Relaxed structures: SrAg2Te2

In SrAg2Te2, a fraction x of the Te atoms was replaced by S. Every composition used one cell of 10 atoms with 4 of these sites, and the atoms and the lattice relaxed.

SrAg2Te2 (I4/mmm), relaxed in HSE06 (VASP):
{"group": "I4/mmm", "cell": {"a": 4.3, "c": 15.124}, "sites": [["Ag", "4d", 0, 0.5, 0.25], ["Sr", "2a", 0, 0, 0], ["Te", "4e", 0, 0, 0.38]]}

SrAg2Te2 (started in I4/mmm), relaxed in BEEF-vdW (VASP):
{"group": "Fmmm", "cell": {"a": 6.143, "b": 6.144, "c": 15.441}, "sites": [["Ag", "8f", 0.25, 0.25, 0.25], ["Sr", "4a", 0, 0, 0], ["Te", "8i", 0, 0, 0.3815]]}

Sr2Ag4Te3S (Amm2), unstable to distortion according to a learned potential, relaxed in PBEsol (VASP) (doubtful: two programs disagree under PBEsol):
{"group": "Amm2", "cell": {"a": 6.058, "b": 5.759, "c": 14.449}, "sites": [["Ag", "8f", 0.2646, 0.2485, 0.2448], ["S", "2b", 0.5, 0, 0.1234], ["Sr", "2a", 0, 0, 0.9949], ["Sr", "2b", 0.5, 0, 0.5228], ["Te", "2a", 0, 0, 0.3731], ["Te", "2a", 0, 0, 0.6178], ["Te", "2b", 0.5, 0, 0.8889]]}

Sr2Ag4Te3S (Amm2), unstable to distortion according to a learned potential, relaxed in r2SCAN (VASP) (doubtful: two programs disagree under PBEsol):
{"group": "Amm2", "cell": {"a": 6.256, "b": 5.749, "c": 14.824}, "sites": [["Ag", "8f", 0.2693, 0.2497, 0.2452], ["S", "2b", 0.5, 0, 0.1248], ["Sr", "2a", 0, 0, 0.9885], ["Sr", "2b", 0.5, 0, 0.5287], ["Te", "2a", 0, 0, 0.3686], ["Te", "2a", 0, 0, 0.6187], ["Te", "2b", 0.5, 0, 0.8898]]}

Sr2Ag4Te3S (Amm2), unstable to distortion according to a learned potential, relaxed in BEEF-vdW (VASP):
{"group": "Amm2", "cell": {"a": 6.313, "b": 5.854, "c": 15.037}, "sites": [["Ag", "8f", 0.2662, 0.2491, 0.7546], ["S", "2b", 0.5, 0, 0.878], ["Sr", "2a", 0, 0, 0.0104], ["Sr", "2b", 0.5, 0, 0.4708], ["Te", "2a", 0, 0, 0.3837], ["Te", "2a", 0, 0, 0.6294], ["Te", "2b", 0.5, 0, 0.1094]]}

SrAg2TeS (Cmcm), unstable to distortion according to a learned potential, relaxed in PBEsol (VASP):
{"group": "Cmcm", "cell": {"a": 6.679, "b": 13.657, "c": 5.465}, "sites": [["Ag", "8e", 0.2094, 0.5, 0], ["S", "4c", 0, 0.0857, 0.25], ["Sr", "4c", 0, 0.1774, 0.75], ["Te", "4c", 0, 0.3433, 0.25]]}

SrAg2TeS (Cmcm), unstable to distortion according to a learned potential, relaxed in r2SCAN (VASP):
{"group": "Cmcm", "cell": {"a": 6.707, "b": 14.245, "c": 5.473}, "sites": [["Ag", "8e", 0.2124, 0.5, 0], ["S", "4c", 0, 0.089, 0.25], ["Sr", "4c", 0, 0.1813, 0.75], ["Te", "4c", 0, 0.3466, 0.25]]}

SrAg2TeS (Cmcm), unstable to distortion according to a learned potential, relaxed in BEEF-vdW (VASP):
{"group": "Cmcm", "cell": {"a": 6.825, "b": 14.37, "c": 5.569}, "sites": [["Ag", "8e", 0.2118, 0.5, 0], ["S", "4c", 0, 0.0899, 0.25], ["Sr", "4c", 0, 0.1787, 0.75], ["Te", "4c", 0, 0.3443, 0.25]]}

Sr2Ag4TeS3 (Amm2), unstable to distortion according to a learned potential, relaxed in PBEsol (VASP) (doubtful: it relaxed to a cell whose proportions differ from the given one's by over 8%):
{"group": "Amm2", "cell": {"a": 5.689, "b": 5.639, "c": 13.758}, "sites": [["Ag", "8f", 0.2454, 0.2483, 0.2446], ["S", "2a", 0, 0, 0.3741], ["S", "2a", 0, 0, 0.6112], ["S", "2b", 0.5, 0, 0.1199], ["Sr", "2a", 0, 0, 0.0107], ["Sr", "2b", 0.5, 0, 0.5193], ["Te", "2b", 0.5, 0, 0.8864]]}

Sr2Ag4TeS3 (Amm2), unstable to distortion according to a learned potential, relaxed in r2SCAN (VASP):
{"group": "Amm2", "cell": {"a": 5.748, "b": 5.692, "c": 14.125}, "sites": [["Ag", "8f", 0.2453, 0.2481, 0.7547], ["S", "2a", 0, 0, 0.3884], ["S", "2a", 0, 0, 0.6259], ["S", "2b", 0.5, 0, 0.8797], ["Sr", "2a", 0, 0, 0.9905], ["Sr", "2b", 0.5, 0, 0.4822], ["Te", "2b", 0.5, 0, 0.1147]]}

Sr2Ag4TeS3 (Amm2), unstable to distortion according to a learned potential, relaxed in BEEF-vdW (VASP):
{"group": "Amm2", "cell": {"a": 5.833, "b": 5.781, "c": 14.343}, "sites": [["Ag", "8f", 0.2464, 0.2488, 0.246], ["S", "2a", 0, 0, 0.3721], ["S", "2a", 0, 0, 0.6071], ["S", "2b", 0.5, 0, 0.1179], ["Sr", "2a", 0, 0, 0.0116], ["Sr", "2b", 0.5, 0, 0.5201], ["Te", "2b", 0.5, 0, 0.8873]]}

SrAg2S2 (I4/mmm), relaxed in HSE06 (VASP):
{"group": "I4/mmm", "cell": {"a": 3.978, "c": 13.593}, "sites": [["Ag", "4d", 0, 0.5, 0.25], ["S", "4e", 0, 0, 0.3828], ["Sr", "2a", 0, 0, 0]]}

SrAg2S2 (I4/mmm), relaxed in r2SCAN (VASP):
{"group": "I4/mmm", "cell": {"a": 3.954, "c": 13.704}, "sites": [["Ag", "4d", 0, 0.5, 0.25], ["S", "4e", 0, 0, 0.3836], ["Sr", "2a", 0, 0, 0]]}

SrAg2S2 (started in I4/mmm), relaxed in BEEF-vdW (VASP):
{"group": "Fmmm", "cell": {"a": 5.676, "b": 5.677, "c": 13.89}, "sites": [["Ag", "8f", 0.25, 0.25, 0.25], ["S", "8i", 0, 0, 0.3851], ["Sr", "4a", 0, 0, 0]]}
